Relaxed structures: Cd3HgSe2Te2

One point defect at a time was put into Cd3HgSe2Te2: Cd vacancy (site 3 of 3); Te vacancy (next to 1 Cd and 3 Hg). The perfect cell has 32 atoms. Its lattice was held, and the atoms relaxed.

A neutral Cd vacancy (site 3 of 3) in Cd3HgSe2Te2 (P3m1), 32-atom cell, relaxed in PBEsol (Quantum ESPRESSO):
{"group": "P3m1", "cell": {"a": 8.914, "c": 14.599}, "sites": [["Cd", "1a", 0, 0, 0.9965], ["Cd", "1c", "2/3", "1/3", 0.2646], ["Cd", "3d", 0.0149, 0.5074, 0.4831], ["Cd", "3d", 0.1674, 0.3347, 0.2688], ["Cd", "3d", 0.5014, 0.0027, 0.992], ["Hg", "1c", "2/3", "1/3", 0.7489], ["Hg", "3d", 0.1547, 0.3095, 0.7575], ["Se", "1c", "2/3", "1/3", 0.444], ["Se", "1c", "2/3", "1/3", 0.9348], ["Se", "3d", 0.1603, 0.3205, 0.4454], ["Se", "3d", 0.1659, 0.3318, 0.9392], ["Te", "1a", 0, 0, 0.1896], ["Te", "1a", 0, 0, 0.6595], ["Te", "3d", 0.001, 0.5005, 0.187], ["Te", "3d", 0.007, 0.5035, 0.6839]]}

A neutral Te vacancy (next to 1 Cd and 3 Hg) in Cd3HgSe2Te2 (P3m1), 32-atom cell, relaxed in PBEsol (Quantum ESPRESSO):
{"group": "P3m1", "cell": {"a": 8.914, "c": 14.599}, "sites": [["Cd", "1a", 0, 0, 0.0058], ["Cd", "1a", 0, 0, 0.444], ["Cd", "1c", "2/3", "1/3", 0.2601], ["Cd", "3d", 0.173, 0.346, 0.2593], ["Cd", "3d", 0.5029, 0.0057, 0.9844], ["Cd", "3d", 0.5032, 0.0064, 0.506], ["Hg", "1c", "2/3", "1/3", 0.7333], ["Hg", "3d", 0.1189, 0.2378, 0.7558], ["Se", "1c", "2/3", "1/3", 0.4421], ["Se", "1c", "2/3", "1/3", 0.9282], ["Se", "3d", 0.1624, 0.3248, 0.9396], ["Se", "3d", 0.1704, 0.3408, 0.4423], ["Te", "1a", 0, 0, 0.2005], ["Te", "3d", 0.0209, 0.5104, 0.6978], ["Te", "3d", 0.5014, 0.0028, 0.1817]]}
